Relaxed structures: Ga2AlAs3

A uniaxial stress strained Ga2AlAs3 along [110]. Positive strain is tensile. Indices refer to the conventional cell of the ordered crystal (I-4m2). On the cubic axes of the simpler crystal in which Al and Ga aren't told apart, [110] is of the type <100>. The atoms and the rest of the lattice relaxed, so that the only stress is the imposed one.

Ga2AlAs3 (I-4m2), +1% uniaxial strain along [110], relaxed in PBE (VASP):
{"group": "F222", "cell": {"a": 5.734, "b": 5.808, "c": 17.132}, "sites": [["Al", "4b", 0, 0, 0.5], ["As", "4c", 0.25, 0.25, 0.25], ["As", "8h", 0.25, 0.25, 0.5827], ["Ga", "8g", 0, 0, 0.1665]]}

Ga2AlAs3 (I-4m2), +2% uniaxial strain along [110], relaxed in PBE (VASP):
{"group": "F222", "cell": {"a": 5.717, "b": 5.866, "c": 17.082}, "sites": [["Al", "4b", 0, 0, 0.5], ["As", "4c", 0.25, 0.25, 0.25], ["As", "8h", 0.25, 0.25, 0.5827], ["Ga", "8g", 0, 0, 0.1665]]}

Ga2AlAs3 (I-4m2), +3% uniaxial strain along [110], relaxed in PBE (VASP):
{"group": "F222", "cell": {"a": 5.702, "b": 5.923, "c": 17.034}, "sites": [["Al", "4b", 0, 0, 0.5], ["As", "4c", 0.25, 0.25, 0.25], ["As", "8h", 0.25, 0.25, 0.5826], ["Ga", "8g", 0, 0, 0.1665]]}

Ga2AlAs3 (I-4m2), +3% uniaxial strain along [110], other dimensions held, relaxed in PBE (VASP):
{"group": "F222", "cell": {"a": 5.751, "b": 5.923, "c": 17.185}, "sites": [["Al", "4b", 0, 0, 0.5], ["As", "4c", 0.25, 0.25, 0.25], ["As", "8h", 0.25, 0.25, 0.5826], ["Ga", "8g", 0, 0, 0.1665]]}
